Relaxed structures from a DFT study of N on O's site in ZrO2 (Pca21)

They can include metastable forms and reference structures, such as a clean host or a free molecule. Learned potentials proposed many of the starting structures, and made any amorphous part.

A periodic cell (NO63Zr32, charge +1), relaxed in r2SCAN:
96
Lattice="10.5722 0 0 5.2861 -10.1442 0 5.2861 0 -10.1948" pbc="T T T"
Zr 13.374 -6.254 -10.178
Zr 16.01 -3.879 -10.192
O 9.308 -4.834 -8.958
O 14.632 -9.963 -8.93
O 19.917 -9.941 -8.933
O 17.266 -5.261 -8.88
O 14.643 -4.872 -8.905
O 6.709 -0.177 -8.922
O 11.984 -0.195 -8.932
O 12.007 -5.239 -8.831
O 11.298 -7.972 -8.361
O 16.55 -7.965 -8.354
O 13.92 -7.283 -8.383
O 5.976 -2.854 -8.387
O 11.281 -2.885 -8.37
O 8.627 -2.181 -8.374
O 13.929 -2.151 -8.413
O 8.612 -7.263 -8.338
Zr 10.38 -6.244 -7.816
Zr 18.333 -8.971 -7.668
Zr 13.112 -3.795 -7.695
Zr 10.399 -1.186 -7.662
Zr 5.139 -1.143 -7.676
Zr 13.08 -8.976 -7.637
Zr 15.661 -6.268 -7.623
Zr 7.725 -3.865 -7.637
O 14.477 -9.991 -6.389
O 9.196 -9.898 -6.36
O 14.245 -4.989 -6.373
O 9.038 -4.892 -6.376
O 6.514 -0.239 -6.373
O 11.831 -0.215 -6.37
O 6.392 -5.223 -6.328
N 11.388 -5.858 -6.026
O 4.498 -2.236 -5.912
O 7.326 -7.931 -5.826
O 15.174 -7.296 -5.806
O 12.453 -3.029 -5.844
O 7.178 -2.875 -5.797
O 9.841 -2.22 -5.845
O 12.626 -8.147 -5.716
O 10.33 -6.902 -5.713
Zr 10.809 -9.008 -5.07
Zr 16.047 -8.974 -5.1
Zr 8.025 -6.18 -5.066
Zr 5.39 -3.867 -5.063
Zr 8.11 -1.198 -5.117
Zr 13.377 -1.209 -5.121
Zr 13.35 -6.349 -5.014
Zr 10.669 -3.907 -5.048
O 9.358 -9.998 -3.842
O 14.658 -9.958 -3.835
O 6.719 -5.247 -3.782
O 9.327 -4.884 -3.782
O 14.661 -4.928 -3.81
O 6.694 -0.194 -3.836
O 12.022 -0.191 -3.825
O 12.021 -5.247 -3.72
O 8.698 -7.302 -3.364
O 11.312 -7.959 -3.267
O 6.019 -7.944 -3.287
O 5.983 -2.883 -3.266
O 11.273 -2.873 -3.274
O 3.365 -2.227 -3.345
O 8.631 -2.177 -3.275
O 13.953 -7.28 -3.187
Zr 7.782 -8.955 -2.572
Zr 5.112 -1.185 -2.552
Zr 10.424 -1.177 -2.554
Zr 13.058 -8.978 -2.547
Zr 5.138 -6.261 -2.51
Zr 10.415 -6.26 -2.54
Zr 7.767 -3.858 -2.517
Zr 13.059 -3.886 -2.533
O 9.146 -9.958 -1.284
O 14.45 -9.934 -1.281
O 3.847 -4.892 -1.277
O 9.135 -4.892 -1.256
O 1.224 -0.178 -1.276
O 6.503 -0.186 -1.287
O 11.774 -5.263 -1.226
O 6.497 -5.24 -1.223
O 7.216 -7.927 -0.761
O 12.504 -7.965 -0.708
O 9.846 -7.267 -0.737
O 1.92 -2.873 -0.729
O 7.209 -2.862 -0.713
O 4.551 -2.193 -0.75
O 9.846 -2.186 -0.744
O 4.59 -7.223 -0.642
Zr 10.727 -8.958 -0.001
Zr 5.463 -8.949 -0.008
Zr 13.334 -6.24 -0.003
Zr 5.429 -3.858 -0.003
Zr 2.791 -1.176 -0.007
Zr 8.088 -1.146 -0.039

A periodic cell (NO63Zr32, charge +3), relaxed in r2SCAN:
96
Lattice="10.5722 0 0 5.2861 -10.1442 0 5.2861 0 -10.1948" pbc="T T T"
Zr 13.382 -6.236 -10.154
Zr 16.008 -3.873 -10.193
Zr 10.734 -3.849 -10.168
O 14.623 -9.952 -8.951
O 9.302 -4.821 -8.953
O 19.922 -9.937 -8.907
O 17.265 -5.254 -8.894
O 14.641 -4.859 -8.879
O 6.697 -0.2 -8.938
O 11.986 -0.162 -8.932
O 11.99 -5.226 -8.751
O 11.304 -7.959 -8.432
O 16.558 -7.944 -8.354
O 8.615 -7.269 -8.377
O 13.959 -7.289 -8.424
O 5.998 -2.854 -8.391
O 11.324 -2.815 -8.422
O 8.642 -2.172 -8.382
O 13.948 -2.157 -8.42
Zr 13.072 -8.987 -7.766
Zr 10.31 -6.278 -7.837
Zr 18.32 -8.974 -7.65
Zr 13.11 -3.772 -7.656
Zr 5.138 -1.162 -7.671
Zr 10.407 -1.151 -7.696
Zr 15.664 -6.258 -7.604
Zr 7.758 -3.865 -7.65
O 14.404 -9.868 -6.385
O 9.226 -4.928 -6.37
O 11.793 -0.192 -6.371
O 6.51 -0.134 -6.366
O 9.145 -9.959 -6.333
O 6.466 -5.219 -6.327
O 14.257 -4.958 -6.329
N 11.562 -6.644 -6.064
O 12.427 -7.774 -6.012
O 7.197 -2.843 -5.851
O 4.486 -2.257 -5.916
O 9.832 -2.112 -5.918
O 7.319 -7.92 -5.828
O 15.156 -7.266 -5.77
O 10.234 -7.19 -5.785
O 12.365 -3.015 -5.828
Zr 8.104 -1.147 -5.163
Zr 16.053 -8.944 -5.095
Zr 8.069 -6.194 -5.065
Zr 5.443 -3.852 -5.073
Zr 13.332 -1.249 -5.105
Zr 10.689 -9.139 -5.004
Zr 13.444 -6.238 -4.877
Zr 10.535 -3.609 -4.802
O 9.36 -10.051 -3.802
O 14.621 -9.944 -3.825
O 6.765 -5.258 -3.767
O 11.998 -5.109 -3.842
O 9.348 -4.943 -3.763
O 14.718 -4.907 -3.771
O 6.712 -0.202 -3.821
O 12.02 -0.171 -3.821
O 8.841 -2.358 -3.512
O 11.39 -7.901 -3.401
O 8.732 -7.353 -3.396
O 3.41 -2.255 -3.35
O 6.018 -7.942 -3.275
O 6.066 -2.856 -3.309
O 13.975 -7.254 -3.168
O 11.371 -2.75 -3.192
Zr 13.04 -8.958 -2.524
Zr 7.783 -8.946 -2.542
Zr 5.191 -6.262 -2.462
Zr 10.43 -6.285 -2.544
Zr 7.796 -3.869 -2.512
Zr 13.097 -3.87 -2.508
Zr 5.132 -1.23 -2.501
Zr 10.413 -1.085 -2.51
O 9.143 -9.97 -1.277
O 14.429 -9.929 -1.266
O 11.782 -5.253 -1.277
O 3.868 -4.883 -1.263
O 1.221 -0.162 -1.266
O 6.498 -0.152 -1.278
O 6.523 -5.221 -1.184
O 9.149 -4.885 -1.239
O 7.206 -7.903 -0.768
O 12.469 -7.919 -0.758
O 9.828 -7.273 -0.786
O 7.195 -2.809 -0.788
O 4.546 -2.213 -0.755
O 9.822 -2.187 -0.782
O 1.928 -2.891 -0.707
O 4.58 -7.212 -0.638
Zr 5.446 -8.935 -0.005
Zr 10.72 -8.93 0
Zr 13.323 -6.216 -0.026
Zr 2.788 -1.197 -0.016
Zr 8.082 -1.145 -0.011

A periodic cell (NO63Zr32, atomic moments summing to 0.7 μB), relaxed in r2SCAN:
96
Lattice="10.5722 0 0 5.2861 -10.1442 0 5.2861 0 -10.1948" pbc="T T T"
Zr 10.736 -8.96 -10.193
Zr 13.377 -6.251 -10.18
Zr 10.732 -3.874 -10.182
O 14.639 -9.955 -8.921
O 19.929 -9.962 -8.92
O 17.281 -5.26 -8.933
O 9.342 -4.88 -8.925
O 14.648 -4.883 -8.922
O 6.716 -0.192 -8.917
O 11.997 -0.186 -8.921
O 12 -5.255 -8.846
O 11.278 -7.975 -8.358
O 16.558 -7.961 -8.374
O 8.601 -7.277 -8.388
O 13.924 -7.259 -8.358
O 5.994 -2.882 -8.383
O 11.286 -2.87 -8.369
O 8.641 -2.192 -8.378
O 13.929 -2.178 -8.377
Zr 18.335 -8.966 -7.65
Zr 10.373 -6.28 -7.668
Zr 15.71 -6.251 -7.664
Zr 7.764 -3.887 -7.66
Zr 5.134 -1.181 -7.654
Zr 10.409 -1.173 -7.657
Zr 13.055 -8.961 -7.643
Zr 13.087 -3.842 -7.619
O 9.153 -9.953 -6.37
O 14.439 -9.959 -6.37
N 11.808 -5.354 -6.366
O 6.51 -5.264 -6.37
O 9.128 -4.885 -6.372
O 14.47 -4.872 -6.373
O 6.505 -0.204 -6.369
O 11.79 -0.189 -6.367
O 7.228 -7.961 -5.818
O 12.545 -8.018 -5.771
O 9.863 -7.26 -5.812
O 15.174 -7.268 -5.837
O 7.22 -2.881 -5.826
O 12.501 -2.862 -5.824
O 4.573 -2.194 -5.83
O 9.855 -2.18 -5.835
Zr 10.745 -8.96 -5.1
Zr 16.026 -8.966 -5.098
Zr 8.085 -6.257 -5.098
Zr 13.431 -6.28 -5.114
Zr 5.457 -3.885 -5.102
Zr 10.708 -3.862 -5.112
Zr 8.087 -1.179 -5.103
Zr 13.386 -1.169 -5.098
O 11.979 -5.278 -3.881
O 9.357 -9.957 -3.818
O 14.643 -9.961 -3.822
O 6.71 -5.259 -3.807
O 9.348 -4.881 -3.824
O 14.641 -4.888 -3.824
O 6.709 -0.196 -3.816
O 12.002 -0.186 -3.816
O 5.994 -7.952 -3.269
O 11.271 -7.964 -3.261
O 8.631 -7.259 -3.267
O 5.994 -2.882 -3.271
O 11.281 -2.885 -3.279
O 3.354 -2.195 -3.276
O 8.638 -2.193 -3.277
O 13.932 -7.261 -3.243
Zr 13.05 -8.957 -2.556
Zr 10.401 -6.257 -2.566
Zr 13.049 -3.895 -2.575
Zr 5.124 -1.184 -2.55
Zr 10.412 -1.186 -2.553
Zr 7.765 -8.956 -2.545
Zr 5.126 -6.252 -2.538
Zr 7.766 -3.882 -2.544
O 9.142 -9.958 -1.271
O 14.43 -9.953 -1.274
O 11.788 -5.259 -1.302
O 3.856 -4.877 -1.279
O 9.143 -4.885 -1.271
O 1.212 -0.185 -1.27
O 6.5 -0.188 -1.269
O 6.501 -5.258 -1.234
O 7.222 -7.951 -0.714
O 12.501 -7.955 -0.728
O 4.582 -7.255 -0.709
O 9.856 -7.254 -0.719
O 1.934 -2.884 -0.741
O 7.221 -2.877 -0.722
O 4.58 -2.188 -0.721
O 9.861 -2.189 -0.732
Zr 10.729 -8.956 -0.007
Zr 13.374 -6.256 -0.021
Zr 10.733 -3.888 -0.019
Zr 2.8 -1.188 -0.009
Zr 8.089 -1.176 -0.012

A periodic cell (NO63Zr32, charge +2, atomic moments summing to 0.7 μB), relaxed in r2SCAN:
96
Lattice="10.5722 0 0 5.2861 -10.1442 0 5.2861 0 -10.1948" pbc="T T T"
Zr 10.73 -8.953 -10.186
Zr 10.725 -3.879 -10.168
O 14.639 -9.963 -8.938
O 19.934 -9.944 -8.913
O 17.293 -5.268 -8.911
O 9.352 -4.886 -8.899
O 14.68 -4.902 -8.945
O 6.724 -0.183 -8.91
O 11.999 -0.178 -8.929
O 12.003 -5.309 -8.839
O 16.596 -7.968 -8.368
O 11.281 -7.943 -8.384
O 8.666 -7.263 -8.364
O 13.963 -7.274 -8.393
O 5.999 -2.873 -8.402
O 11.367 -2.847 -8.424
O 8.672 -2.213 -8.399
O 13.96 -2.134 -8.395
Zr 13.203 -3.907 -7.814
Zr 18.341 -8.992 -7.661
Zr 13.06 -8.938 -7.674
Zr 10.325 -6.289 -7.657
Zr 5.158 -1.166 -7.664
Zr 10.419 -1.19 -7.701
Zr 15.719 -6.28 -7.641
Zr 7.76 -3.888 -7.649
O 9.196 -9.923 -6.363
O 14.447 -9.915 -6.381
O 14.41 -4.932 -6.388
O 11.859 -0.291 -6.365
O 6.52 -0.134 -6.358
O 6.48 -5.258 -6.347
O 9.088 -4.894 -6.321
N 11.839 -4.434 -6.218
O 12.447 -7.797 -5.912
O 7.166 -2.835 -5.864
O 4.472 -2.242 -5.884
O 9.848 -2.144 -5.894
O 7.224 -8.005 -5.836
O 15.174 -7.284 -5.796
O 9.875 -7.209 -5.823
O 12.377 -3.23 -5.812
Zr 16.035 -9.002 -5.105
Zr 10.749 -8.92 -5.109
Zr 8.041 -6.293 -5.088
Zr 5.448 -3.884 -5.097
Zr 8.084 -1.149 -5.137
Zr 13.461 -1.1 -5.067
Zr 13.453 -6.285 -5.018
Zr 10.396 -3.718 -4.79
O 9.351 -9.992 -3.857
O 11.942 -5.26 -3.851
O 14.623 -9.983 -3.818
O 6.687 -5.276 -3.795
O 14.654 -4.892 -3.805
O 6.721 -0.194 -3.822
O 11.997 -0.209 -3.808
O 9.248 -4.989 -3.731
O 8.765 -2.356 -3.456
O 5.985 -7.975 -3.28
O 11.299 -7.975 -3.291
O 8.653 -7.336 -3.302
O 13.939 -7.272 -3.261
O 6.029 -2.869 -3.295
O 3.372 -2.229 -3.34
O 11.314 -2.856 -3.155
Zr 13.07 -3.919 -2.556
Zr 7.754 -8.97 -2.536
Zr 13.047 -8.98 -2.537
Zr 5.147 -6.27 -2.521
Zr 10.409 -6.307 -2.53
Zr 7.738 -3.916 -2.518
Zr 5.133 -1.2 -2.546
Zr 10.407 -1.142 -2.512
O 9.145 -9.983 -1.294
O 14.427 -9.968 -1.27
O 11.801 -5.28 -1.285
O 3.858 -4.9 -1.265
O 9.147 -4.905 -1.251
O 1.21 -0.193 -1.251
O 6.504 -0.195 -1.278
O 6.497 -5.261 -1.226
O 4.581 -2.21 -0.753
O 9.84 -2.201 -0.755
O 7.211 -7.955 -0.739
O 12.498 -7.956 -0.734
O 4.567 -7.271 -0.717
O 9.853 -7.29 -0.738
O 1.957 -2.902 -0.722
O 7.226 -2.885 -0.734
Zr 10.732 -8.975 -0.007
Zr 8.093 -6.282 0.001
Zr 13.366 -6.252 -0.016
Zr 10.764 -3.883 -0.038
Zr 2.805 -1.195 -0.006
Zr 8.088 -1.183 -0.001

A periodic cell (NO63Zr32, charge +5), relaxed in r2SCAN:
96
Lattice="10.5722 0 0 5.2861 -10.1442 0 5.2861 0 -10.1948" pbc="T T T"
Zr 10.728 -8.959 -10.181
Zr 16.032 -8.953 -10.179
Zr 10.753 -3.835 -10.168
Zr 13.333 -6.25 -10.097
Zr 8.077 -1.103 -10.148
O 17.229 -5.257 -8.992
O 9.261 -4.791 -8.974
O 14.601 -9.901 -8.918
O 19.918 -9.928 -8.9
O 14.616 -4.842 -8.893
O 6.698 -0.156 -8.899
O 11.98 -0.143 -8.927
O 11.953 -5.199 -8.713
O 11.328 -2.766 -8.47
O 11.289 -7.91 -8.381
O 16.562 -7.936 -8.357
O 8.583 -7.236 -8.385
O 5.966 -2.866 -8.379
O 8.667 -2.15 -8.409
O 13.945 -2.134 -8.406
O 13.926 -7.217 -8.31
Zr 10.246 -6.221 -7.874
Zr 13.054 -8.926 -7.707
Zr 15.718 -6.216 -7.67
Zr 7.732 -3.838 -7.696
Zr 5.147 -1.148 -7.654
Zr 10.409 -1.123 -7.691
Zr 18.322 -8.959 -7.636
Zr 13.119 -3.746 -7.648
O 14.407 -9.827 -6.351
O 6.515 -5.218 -6.355
O 9.238 -4.9 -6.375
O 11.804 -0.19 -6.368
O 9.153 -9.936 -6.325
O 14.411 -4.871 -6.338
O 6.527 -0.066 -6.346
N 11.353 -6.567 -5.949
O 12.361 -3.014 -5.851
O 7.21 -2.814 -5.894
O 4.522 -2.207 -5.91
O 9.829 -2.077 -5.936
O 7.316 -7.929 -5.798
O 12.313 -7.606 -5.834
O 15.199 -7.287 -5.805
O 10.097 -7.205 -5.726
Zr 8.108 -1.125 -5.156
Zr 16.084 -9.003 -5.063
Zr 8.057 -6.187 -5.053
Zr 5.492 -3.802 -5.091
Zr 13.346 -1.258 -5.14
Zr 10.675 -9.144 -4.963
O 11.668 -5.647 -4.962
Zr 13.786 -6.228 -4.905
Zr 10.488 -3.606 -4.877
O 9.336 -10.04 -3.781
O 14.643 -9.995 -3.807
O 6.769 -5.249 -3.753
O 6.725 -0.2 -3.813
O 12.008 -0.237 -3.811
O 9.388 -4.973 -3.735
O 14.748 -4.881 -3.731
O 8.902 -2.405 -3.554
O 3.469 -2.237 -3.438
O 6.011 -7.982 -3.253
O 11.312 -7.971 -3.276
O 8.668 -7.354 -3.331
O 6.127 -2.825 -3.335
O 13.997 -7.26 -3.167
O 11.461 -2.952 -3.21
Zr 7.763 -8.984 -2.522
Zr 13.059 -8.972 -2.519
Zr 7.818 -3.871 -2.507
Zr 5.159 -1.215 -2.533
Zr 10.434 -1.185 -2.523
Zr 10.328 -6.383 -2.441
Zr 5.238 -6.29 -2.404
Zr 13.297 -3.615 -2.216
O 11.851 -5.205 -1.507
O 14.454 -9.965 -1.272
O 1.23 -0.205 -1.252
O 6.514 -0.183 -1.264
O 9.185 -9.984 -1.25
O 3.922 -4.955 -1.237
O 9.122 -4.924 -1.212
O 6.536 -5.227 -1.147
O 4.34 -2.39 -0.968
O 12.463 -7.935 -0.763
O 7.14 -2.786 -0.803
O 9.77 -2.246 -0.828
O 7.209 -7.933 -0.734
O 9.814 -7.255 -0.667
O 4.584 -7.241 -0.61
O 1.852 -2.825 -0.582
Zr 13.316 -6.247 -0.07
Zr 10.679 -3.906 -0.04
Zr 8.083 -1.14 -0.006

A periodic cell (NO63Zr32, charge +4, atomic moments summing to 0.8 μB), relaxed in r2SCAN:
96
Lattice="10.5722 0 0 5.2861 -10.1442 0 5.2861 0 -10.1948" pbc="T T T"
Zr 10.732 -8.935 -10.182
Zr 13.384 -6.237 -10.152
Zr 10.743 -3.835 -10.181
O 9.276 -4.798 -8.985
O 14.61 -9.936 -8.944
O 19.915 -9.926 -8.9
O 17.254 -5.25 -8.916
O 14.632 -4.857 -8.893
O 6.695 -0.184 -8.934
O 11.979 -0.161 -8.935
O 11.971 -5.23 -8.739
O 11.293 -7.946 -8.382
O 16.558 -7.94 -8.368
O 13.937 -7.266 -8.38
O 8.604 -7.249 -8.383
O 5.997 -2.847 -8.399
O 11.327 -2.814 -8.431
O 8.635 -2.16 -8.376
O 13.95 -2.143 -8.415
Zr 10.264 -6.231 -7.903
Zr 13.085 -8.991 -7.763
Zr 7.748 -3.855 -7.664
Zr 13.115 -3.755 -7.671
Zr 5.14 -1.15 -7.669
Zr 10.407 -1.149 -7.705
Zr 18.312 -8.977 -7.65
Zr 15.685 -6.247 -7.632
O 14.413 -9.859 -6.38
O 9.25 -4.964 -6.395
O 11.797 -0.199 -6.373
O 6.524 -0.129 -6.364
O 9.14 -9.953 -6.32
O 6.48 -5.221 -6.338
O 14.324 -4.908 -6.335
N 11.503 -6.767 -6.054
O 12.389 -7.773 -5.871
O 7.215 -2.852 -5.854
O 4.511 -2.223 -5.899
O 9.84 -2.114 -5.928
O 7.304 -7.921 -5.837
O 15.161 -7.268 -5.783
O 10.245 -7.244 -5.794
O 12.375 -3.03 -5.839
Zr 8.12 -1.148 -5.162
Zr 16.064 -8.961 -5.091
Zr 8.038 -6.191 -5.065
Zr 5.474 -3.823 -5.083
Zr 13.327 -1.269 -5.102
Zr 10.669 -9.218 -4.958
Zr 13.605 -6.186 -4.87
Zr 10.532 -3.617 -4.814
O 12.004 -5.171 -3.941
O 9.335 -10.096 -3.775
O 14.619 -9.952 -3.824
O 6.769 -5.26 -3.76
O 9.35 -4.96 -3.78
O 14.761 -4.906 -3.762
O 6.712 -0.236 -3.815
O 12.012 -0.184 -3.819
O 8.85 -2.366 -3.519
O 11.341 -7.964 -3.355
O 8.729 -7.377 -3.429
O 3.411 -2.29 -3.353
O 6.02 -7.948 -3.276
O 6.074 -2.864 -3.302
O 13.99 -7.252 -3.165
O 11.367 -2.782 -3.196
Zr 7.78 -8.958 -2.533
Zr 13.039 -8.963 -2.529
Zr 10.415 -6.311 -2.549
Zr 7.808 -3.867 -2.514
Zr 13.083 -3.888 -2.524
Zr 5.132 -1.258 -2.481
Zr 10.414 -1.095 -2.511
Zr 5.219 -6.278 -2.425
O 9.14 -9.974 -1.266
O 14.437 -9.921 -1.265
O 11.776 -5.259 -1.317
O 3.866 -4.887 -1.281
O 1.217 -0.163 -1.26
O 6.504 -0.16 -1.279
O 6.536 -5.218 -1.172
O 9.152 -4.894 -1.25
O 7.193 -7.898 -0.766
O 12.468 -7.924 -0.765
O 9.814 -7.276 -0.778
O 7.194 -2.804 -0.792
O 9.816 -2.188 -0.787
O 1.928 -2.897 -0.723
O 4.538 -2.209 -0.738
O 4.587 -7.195 -0.6
Zr 13.303 -6.213 -0.054
Zr 10.72 -8.94 -0.011
Zr 10.718 -3.872 -0.019
Zr 2.775 -1.198 -0.013
Zr 8.083 -1.137 -0.015

A periodic cell (NO63Zr32, charge +5), relaxed in r2SCAN:
96
Lattice="10.5722 0 0 5.2861 -10.1442 0 5.2861 0 -10.1948" pbc="T T T"
Zr 16.058 -8.99 -10.191
Zr 10.767 -3.973 -10.183
Zr 8.234 -1.291 -10.188
N 9.818 -7.666 -9.081
O 14.753 -10.038 -8.901
O 19.97 -9.941 -8.92
O 11.995 -5.411 -8.863
O 17.216 -5.264 -8.907
O 9.283 -4.95 -8.912
O 14.627 -4.922 -8.92
O 12.024 -0.283 -8.898
O 6.762 -0.075 -8.901
O 13.96 -7.361 -8.458
O 8.71 -7.33 -8.499
O 16.696 -7.94 -8.412
O 6.016 -2.852 -8.386
O 13.963 -2.187 -8.405
O 11.282 -3.029 -8.346
O 8.681 -2.196 -8.321
Zr 7.739 -3.873 -7.669
Zr 18.252 -9.144 -7.554
Zr 13.271 -9.05 -7.576
Zr 15.684 -6.289 -7.632
Zr 13.126 -3.875 -7.642
Zr 10.476 -1.292 -7.624
Zr 5.154 -1.203 -7.598
Zr 10.496 -5.966 -7.432
O 6.54 -5.287 -6.386
O 14.448 -4.933 -6.37
O 9.204 -4.817 -6.355
O 6.569 -0.161 -6.375
O 9.177 -9.974 -6.348
O 14.502 -10.003 -6.338
O 11.848 -5.145 -6.269
O 11.813 -0.201 -6.347
O 12.4 -7.815 -6.114
O 9.826 -7.284 -5.998
O 7.211 -7.949 -5.854
O 7.246 -2.894 -5.853
O 12.546 -2.828 -5.85
O 15.111 -7.33 -5.847
O 4.61 -2.202 -5.843
O 9.912 -2.162 -5.752
Zr 10.765 -8.958 -5.133
Zr 8.112 -6.271 -5.118
Zr 13.388 -6.276 -5.07
Zr 5.488 -3.884 -5.131
Zr 8.097 -1.231 -5.08
Zr 16.058 -8.951 -5.04
Zr 10.792 -3.801 -4.991
Zr 13.427 -1.206 -5.048
O 14.684 -4.866 -3.855
O 9.424 -9.953 -3.806
O 14.64 -9.964 -3.834
O 6.739 -5.279 -3.839
O 12.068 -5.24 -3.779
O 9.386 -4.907 -3.828
O 6.733 -0.181 -3.832
O 12.043 -0.162 -3.82
O 11.401 -7.884 -3.433
O 8.694 -7.31 -3.356
O 14.032 -7.276 -3.261
O 6.055 -2.897 -3.297
O 3.418 -2.188 -3.259
O 8.693 -2.228 -3.271
O 6.042 -7.976 -3.205
O 11.38 -2.871 -3.229
Zr 5.22 -6.19 -2.694
Zr 7.877 -8.992 -2.562
Zr 13.08 -8.959 -2.59
Zr 10.422 -6.269 -2.597
Zr 5.198 -1.199 -2.561
Zr 10.424 -1.2 -2.634
Zr 7.798 -3.906 -2.544
Zr 13.131 -3.872 -2.536
O 14.555 -9.914 -1.311
O 6.51 -5.344 -1.26
O 11.724 -5.215 -1.299
O 3.904 -5.077 -1.308
O 9.154 -4.904 -1.272
O 1.397 -0.427 -1.335
O 6.587 -0.178 -1.269
O 9.224 -10 -1.249
O 12.558 -7.904 -0.778
O 9.85 -7.34 -0.814
O 7.122 -8.03 -0.672
O 7.249 -2.934 -0.698
O 4.624 -2.29 -0.747
O 9.915 -2.128 -0.737
O 2.042 -3.03 -0.609
Zr 5.649 -9.355 -0.167
O 4.517 -7.348 -0.126
Zr 13.13 -6.095 -0.105
Zr 8.142 -6.299 -0.023
Zr 10.685 -3.844 0
Zr 8.113 -1.214 -0.035

A periodic cell (NO63Zr32, charge +5), relaxed in r2SCAN:
96
Lattice="10.5722 0 0 5.2861 -10.1442 0 5.2861 0 -10.1948" pbc="T T T"
Zr 18.678 -6.269 -10.191
Zr 8.064 -1.142 -10.167
O 11.865 -5.866 -9.017
O 11.966 -10.074 -8.878
O 19.933 -9.954 -8.947
O 17.325 -5.237 -8.881
O 14.582 -5.137 -8.95
O 12.012 -0.248 -8.922
O 14.697 -9.924 -8.827
O 9.339 -4.844 -8.843
O 16.639 -7.908 -8.487
O 13.252 -7.396 -8.545
O 13.983 -2.214 -8.502
O 8.861 -7.398 -8.443
N 12.082 -6.941 -8.372
O 11.405 -3.062 -8.382
O 6.037 -2.825 -8.437
O 8.664 -2.152 -8.396
Zr 18.314 -9.004 -7.672
Zr 5.103 -1.168 -7.705
Zr 15.822 -6.245 -7.618
Zr 7.746 -3.821 -7.636
Zr 10.485 -1.319 -7.645
Zr 13.217 -9.263 -7.379
Zr 10.104 -6.148 -7.374
Zr 13.25 -3.653 -7.339
O 9.183 -9.983 -6.372
O 11.759 -5.203 -6.448
O 11.801 -0.2 -6.373
O 6.425 -5.274 -6.307
O 14.434 -5.035 -6.333
O 8.967 -4.947 -6.273
O 6.539 -0.292 -6.346
O 9.215 -0.071 -6.262
O 14.905 -7.584 -6.245
O 14.916 -2.408 -6.093
O 12.354 -7.959 -5.987
O 17.698 -7.913 -5.949
O 9.79 -2.376 -5.915
O 7.119 -2.898 -5.839
O 9.745 -7.301 -5.711
O 12.413 -2.799 -5.746
Zr 10.737 -9.007 -5.083
Zr 16.008 -8.988 -5.108
Zr 13.34 -6.339 -5.112
Zr 5.395 -3.888 -5.063
Zr 10.699 -3.917 -5.035
Zr 8.075 -1.335 -4.998
Zr 13.379 -1.119 -5.05
Zr 7.963 -6.352 -4.926
O 14.666 -10.004 -3.803
O 9.347 -9.939 -3.795
O 12.034 -5.291 -3.846
O 6.67 -5.209 -3.762
O 9.357 -4.939 -3.818
O 14.626 -4.926 -3.798
O 6.711 -0.183 -3.825
O 11.997 -0.172 -3.807
O 6.095 -7.85 -3.452
O 14.035 -7.363 -3.454
O 11.351 -7.933 -3.363
O 11.308 -2.926 -3.264
O 6.031 -2.806 -3.349
O 3.415 -2.217 -3.342
O 8.702 -2.244 -3.27
O 8.633 -7.212 -3.094
Zr 13.078 -8.972 -2.582
Zr 10.512 -6.25 -2.6
Zr 7.747 -3.867 -2.552
Zr 13.082 -3.886 -2.551
Zr 10.454 -1.228 -2.56
Zr 7.764 -8.963 -2.509
Zr 5.13 -6.261 -2.543
Zr 5.13 -1.164 -2.542
O 14.459 -9.979 -1.303
O 11.83 -5.266 -1.262
O 9.247 -4.797 -1.346
O 1.222 -0.202 -1.27
O 6.534 -0.196 -1.291
O 9.144 -9.958 -1.227
O 6.533 -5.237 -1.223
O 3.878 -4.897 -1.24
O 7.134 -7.932 -0.769
O 12.525 -7.945 -0.794
O 4.554 -7.304 -0.807
O 7.165 -2.871 -0.779
O 9.894 -7.3 -0.743
O 1.944 -2.851 -0.739
O 4.548 -2.174 -0.725
O 9.879 -2.19 -0.737
Zr 8.25 -6.235 -0.344
Zr 5.357 -9.037 -0.143
Zr 8.1 -1.22 -0.061
Zr 10.795 -9.012 -0.016
Zr 10.77 -3.878 -0.016
Zr 5.386 -3.81 -0.023
